Relaxed structures: TiO2

Films of TiO2 with (001) faces were cut to different thicknesses. Each has the bulk's composition, and bare surfaces. The in-plane lattice was held at the bulk's, and all atoms relaxed.

The (001) surface of TiO2 (Pnma), 9.0 Å film, relaxed in PBE:
12
Lattice="5.9788 0 0 0 3.7699 0 0 0 20.5616" pbc="T T F"
O 3.004 0.942 6.421
Ti 3.006 2.827 6.994
O 4.479 2.827 8.041
O 1.546 2.827 8.055
Ti 0.016 2.827 9.045
O 0.025 0.942 9.53
O 5.954 2.827 11.031
Ti 5.962 0.942 11.516
O 1.499 0.942 12.521
O 4.432 0.942 12.507
Ti 2.973 0.942 13.567
O 2.975 2.827 14.141
